Cd4Zn2Se3STe2 (C2)

Cd4Zn2Se3STe2 was built from Cd2ZnS2Te (Imm2; itself made from CdS by substitution) by replacing 75% of the S by Se in an ordered pattern.

How was it computed?
Structure relaxed by HSE06 in our DFT code. Also run on that structure: G0W0@PBEsol (VASP).

Computing times, on virtual CPUs of a shared AMD EPYC server
Method | k-points | One run
HSE06 (our DFT code) | 3×3×3 | 3.5 min on 2 CPUs
r2SCAN (our DFT code) | 4×5×5 | 2.4 min on 2 CPUs
r2SCAN+D4 (our DFT code) | 4×5×5 | 2.4 min on 1 CPU
TASK (VASP) | 4×5×5 | not given
B1WC (VASP) | 3×3×3 | not given
G0W0@PBEsol (VASP) | 2×2×2 | not given
evGW@r2SCAN (VASP) | 2×2×2 | not given
One run is the wall time to compute the 12-atom cell from scratch, at fixed geometry with those k-points, plus any analysis of its bands, orbitals and charges, which differs between methods. Semilocal runs correct the energies, forces and stresses of HSE06 (our DFT code) for a coarse k-mesh, and a single run's time leaves them out.

The G0W0@PBEsol gap is rough, as its basis and k-mesh aren't fully converged. Spin-orbit coupling is left out of the properties listed below, though the crystal holds Te. The formation energy's elemental references include the S8 molecule. The HSE06 k-mesh is coarse, which can put its gap about 0.05 eV off.

Where are the atoms?
The crystal is monoclinic (C2). Its primitive cell in extended XYZ format, in Å:
12
Lattice="-4.2803 4.3265 0 -4.2804 -4.3266 0 2.1402 2.1633 9.1736" pbc="T T T"
Se -4.28 2.163 4.51
Se -4.28 -2.163 4.48
Se -2.14 0 1.44
S -6.42 0 1.453
Zn -4.2 4.323 0.188
Zn -4.361 0.003 0.188
Cd -0.012 0.019 6.039
Cd -4.269 -0.019 6.039
Cd -2.151 2.207 2.922
Cd -6.41 2.119 2.922
Te -2.14 4.327 7.836
Te -2.14 0 7.851

What is known of its stability?
At 0 K, HSE06 finds no imaginary vibration at the zone centre.

What does the calculation predict?
Property | Method and value
Band gap (eV) | HSE06 gives 1.38, G0W0@PBEsol gives 1.10
Formation energy (eV/atom) | HSE06 gives −0.711
Volume per atom (Å³) | HSE06 gives 28.31

In HSE06 the gap is direct in this ordered cell. evGW@r2SCAN tends to overestimate gaps. The self-consistent evGW@r2SCAN in the program VASP gives a band gap of 1.66 eV. Local-orbital PBEsol in the program GPAW disagrees on the band gap, giving 0.41 eV. PBEsol in our DFT code disagrees on the band gap, giving 0.45 eV.